Crystal record: Sb2RuAlO6 (C2/m)

Sb2RuAlO6 was derived from Bi2FeAlO6 (C2/m; itself made from BiFeO3 by substitution) by replacing Bi by Sb, then replacing Fe by Ru.

PBEsol: plane-wave DFT (VASP), gave the structure
PET-OMat-S: machine-learned potential, relaxed for itself
r2SCAN: meta-GGA DFT (VASP), at the PBEsol geometry

Computing times, on virtual CPUs of a shared server
Method | k-points | One run
PBEsol (VASP) | 8×8×4 | 2.7 min on 2 CPUs
r2SCAN (VASP) | 8×8×4 | 4 min on 6 CPUs
PET-OMat-S | n/a | under 1 s on 1 CPU
One run is the wall time to compute the 10-atom cell from scratch, at fixed geometry with those k-points, plus any analysis of its bands, orbitals and charges, which differs between methods.

A machine-learned potential finds that this structure, once disturbed, distorts and gains at least 135 meV per atom. The density of states is a broadened average over interpolated bands, and can be 20% or more from the value at the Fermi level itself. PBEsol often misses the gap of magnetic compounds like this one. The spins were started parallel, and another order may lie lower.

The crystal is monoclinic (C2/m). Its primitive cell in fractional coordinates:
a, b, c = 3.93, 3.93, 7.577 Å; α, β, γ = 87.98°, 87.98°, 85.01°
O 0 0.5 0.5
O 0.4575 0.4575 0.7404
O 0.5 0 0.5
O 0 0.5 0
O 0.5425 0.5425 0.2596
O 0.5 0 0
Al 0.5 0.5 0.5
Ru 0.5 0.5 0
Sb 0.1046 0.1046 0.7428
Sb 0.8954 0.8954 0.2572

Method | Formation energy (eV/atom) | Spin moment per atom (μB) | Volume per atom (Å³) | Density of states at E_F (states/eV per atom)
PBEsol | −1.421 | 0.06 | 11.64 | 0.34
PET-OMat-S | n/a | n/a | 12.16 | n/a
r2SCAN | n/a | 0.10 | n/a | 0.19

It has no band gap in PBEsol, and the states at the Fermi level are mainly Ru d.

At 0 K, PET-OMat-S finds it unstable against strain.